Relaxed structures: Zr2TiS4Se2

One point defect at a time was put into Zr2TiS4Se2: Se-on-S antisite (site 3 of 4); S vacancy (site 4 of 4). The perfect cell has 36 atoms. Its lattice was held, and the atoms relaxed.

A neutral Se-on-S antisite (site 3 of 4) in Zr2TiS4Se2 (Cm), 36-atom cell, relaxed in r2SCAN+D3(BJ):
36
Lattice="0.013 -7.2654 5.9099 -0.013 -7.2654 -5.9099 9.4243 1.8164 0.021" pbc="T T T"
S 5.217 -5.449 -4.499
Se 2.003 -7.262 -4.359
Se 8.435 -7.27 -4.366
Se 7.431 -5.449 -1.569
S 4.193 -10.898 -1.498
S 4.193 -7.267 -1.483
S 4.193 -3.63 -1.484
S 0.948 -9.086 -1.371
S 7.437 -9.08 -1.412
S 0.95 -5.444 -1.37
S 0.942 -1.815 -1.376
S 7.438 -1.817 -1.411
Zr 3.125 -12.714 -0.073
Ti 0.001 -10.902 -0.056
Zr 3.121 -9.085 -0.069
Zr 3.123 -5.448 -0.067
Zr 3.118 -1.815 -0.071
Zr 6.307 -10.901 -0.032
Ti 0.011 -7.266 -0.025
Zr 6.293 -7.285 0.014
Zr 6.291 -3.613 0.014
Ti 9.423 -1.815 -0.032
Zr 6.307 0.004 -0.031
S 5.227 -9.104 1.427
S 5.235 -5.447 1.428
S 5.222 -1.796 1.426
Se 8.449 -10.893 1.543
Se 2.016 -10.903 1.55
Se 2.033 -7.267 1.559
Se 8.451 -7.26 1.55
Se 2.017 -3.629 1.553
Se 8.45 -3.637 1.55
S 4.205 -7.266 4.413
S 0.956 -5.45 4.533
S 7.458 -5.45 4.489
Ti 9.431 -5.448 5.893

A neutral Se-on-S antisite (site 3 of 4) in Zr2TiS4Se2 (Cm), 36-atom cell, relaxed in rVV10 (doubtful: it relaxed to a cell whose proportions differ from the given one's by over 8%):
36
Lattice="0.0141 -7.3393 5.9158 -0.0141 -7.3393 -5.9158 9.5156 1.8348 0.0226" pbc="T T T"
S 5.267 -5.503 -4.488
Se 2.026 -7.337 -4.334
Se 8.513 -7.343 -4.344
Se 7.501 -5.505 -1.594
S 4.234 -11.01 -1.517
S 4.233 -7.34 -1.499
S 4.236 -3.668 -1.501
S 0.961 -9.178 -1.39
S 7.502 -9.17 -1.431
S 0.961 -5.501 -1.388
S 0.955 -1.834 -1.396
S 7.503 -1.837 -1.43
Zr 3.162 -12.845 -0.075
Ti 0.012 -11.015 -0.09
Zr 3.151 -9.176 -0.073
Zr 3.158 -5.504 -0.071
Ti 0.009 -3.67 -0.086
Zr 3.148 -1.832 -0.075
Zr 6.365 -11.01 -0.035
Zr 6.355 -7.362 0.025
Ti 9.514 -5.502 0.005
Zr 6.347 -3.648 0.022
Zr 6.37 0.002 -0.031
S 5.28 -9.2 1.447
S 5.284 -5.502 1.449
S 5.275 -1.813 1.446
Se 2.032 -11.014 1.577
Se 8.529 -11.005 1.57
Se 2.059 -7.341 1.59
Se 8.53 -7.334 1.584
Se 2.033 -3.665 1.58
Se 8.531 -3.675 1.583
S 4.245 -7.34 4.4
S 0.97 -5.506 4.518
S 7.53 -5.506 4.475
Ti 9.511 -5.5 5.899

A neutral S vacancy (site 4 of 4) in Zr2TiS4Se2 (Cm), 36-atom cell, spin-polarized, relaxed in r2SCAN+D3(BJ):
35
Lattice="0.013 -7.2654 5.9099 -0.013 -7.2654 -5.9099 9.4243 1.8164 0.021" pbc="T T T"
S 5.21 -5.439 -4.525
Se 2.044 -7.261 -4.368
Se 8.417 -7.232 -4.335
S 4.134 -10.835 -1.489
S 4.138 -3.695 -1.489
S 7.4 -1.836 -1.472
S 7.447 -9.057 -1.418
S 7.454 -5.489 -1.411
S 0.992 -5.443 -1.395
S 0.957 -1.813 -1.419
S 0.994 -9.084 -1.323
Zr 3.165 -12.8 -0.142
Zr 6.266 -10.904 -0.064
Ti 9.414 -9.297 -0.053
Ti 0.073 -7.14 -0.081
Zr 6.3 -3.635 -0.053
Zr 3.12 -1.751 -0.145
Ti 9.358 -1.71 -0.027
Zr 6.368 -0.023 -0.03
Zr 2.947 -9.305 0.135
Zr 2.96 -5.193 0.137
Zr 6.624 -7.263 0.158
S 5.191 -9.004 1.305
S 5.183 -5.526 1.309
S 5.23 -1.821 1.383
Se 2.064 -7.247 1.532
Se 8.429 -3.633 1.525
Se 1.972 -11.049 1.627
Se 8.404 -10.919 1.554
Se 8.573 -7.269 1.626
Se 1.981 -3.481 1.648
S 4.234 -7.277 4.337
S 0.989 -5.477 4.455
S 7.431 -5.438 4.458
Ti 9.416 -5.437 5.874

A neutral S vacancy (site 4 of 4) in Zr2TiS4Se2 (Cm), 36-atom cell, spin-polarized, relaxed in rVV10 (doubtful: it relaxed to a cell whose proportions differ from the given one's by over 8%):
35
Lattice="0.0141 -7.3393 5.9158 -0.0141 -7.3393 -5.9158 9.5156 1.8348 0.0226" pbc="T T T"
S 5.267 -5.496 -4.503
Se 2.056 -7.343 -4.326
Se 8.493 -7.327 -4.32
S 4.177 -10.961 -1.516
S 7.517 -9.147 -1.452
S 4.185 -3.717 -1.512
S 7.491 -1.841 -1.48
S 1.001 -9.173 -1.351
S 1.014 -5.479 -1.41
S 7.526 -5.532 -1.432
S 0.961 -1.829 -1.425
Zr 3.173 -12.927 -0.133
Zr 6.332 -11.01 -0.074
Ti 9.509 -9.37 -0.066
Ti 0.085 -7.214 -0.091
Zr 6.36 -3.673 -0.052
Zr 3.165 -1.762 -0.126
Ti 9.424 -1.747 -0.029
Zr 6.382 0.011 -0.038
Zr 2.986 -9.413 0.118
Zr 6.69 -7.337 0.144
Zr 3.015 -5.245 0.131
S 5.242 -9.093 1.31
S 5.245 -5.58 1.33
S 5.282 -1.834 1.406
Se 2.09 -7.325 1.545
Se 8.498 -11.03 1.569
Se 8.507 -3.661 1.56
Se 1.996 -11.15 1.663
Se 8.647 -7.343 1.657
Se 2 -3.54 1.675
S 4.27 -7.346 4.317
S 7.497 -5.498 4.442
S 0.974 -5.546 4.452
Ti 9.522 -5.536 5.876
